Y2Lu2As2SbBi (P2/m)

This crystal was derived from La4As2SbBi (P2/m) by replacing La by Lu, then replacing 50% of the Lu by Y in an ordered pattern.

How was it computed?
We optimised the atoms and lattice with plane-wave r2SCAN in VASP, keeping the symmetry. We then ran BEEF-vdW (VASP) on the result. For comparison we relaxed it with PBEsol (VASP) and the machine-learned potential PET-OMat-S.

Computing times, on virtual CPUs of a shared AMD EPYC server
Method | k-points | One run
r2SCAN (VASP) | 6×10×6 | not given
r2SCAN (GPAW) | 6×10×6 | 13 min on 8 CPUs
PBEsol (VASP) | 6×10×6 | not given
BEEF-vdW (VASP) | 6×10×6 | not given
PET-OMat-S | n/a | under 1 s on 1 CPU
One run is the wall time to compute the 8-atom cell from scratch, at fixed geometry with those k-points, plus any analysis of its bands, orbitals and charges, which differs between methods.

BEEF-vdW is a GGA with nonlocal correlation for dispersion forces, fitted with surface chemistry in mind. The density of states is a broadened average over interpolated bands, and can be 20% or more from the value at the Fermi level itself. The k-mesh alone can make changes of about 3% in the density of states, so its trend here is hardly resolved.

What does the calculation predict?
Property | Method and value
Formation energy (eV/atom) | r2SCAN gives −1.442, PBEsol gives −1.227, PET-OMat-S gives −1.196
Volume per atom (Å³) | r2SCAN gives 26.70, PBEsol gives 25.68, PET-OMat-S gives 26.86
Bulk modulus (GPa) | PET-OMat-S gives 66
Density of states within 0.4 eV of E_F (states/eV per atom) | r2SCAN gives 0.13, PBEsol gives 0.20, BEEF-vdW gives 0.17

It has no band gap in r2SCAN.

What is known of its stability?
At 0 K, PET-OMat-S finds no imaginary vibration in a supercell of 16 atoms. Its r2SCAN energy of mixing from Lu4As2SbBi and Y4As2SbBi in the P2/m structure is +5 meV/atom.

Where are the atoms?
Monoclinic, P2/m (No. 10), with a = 7.291 Å, b = 4.206 Å, c = 7.378 Å, β = 109.2°
As 1f (0, 1/2, 1/2), 1g (1/2, 0, 1/2)
Sb 1e (1/2, 1/2, 0)
Y 2m (0.245, 0, 0.731)
Lu 2n (0.260, 1/2, 0.271)
Bi 1a (0, 0, 0)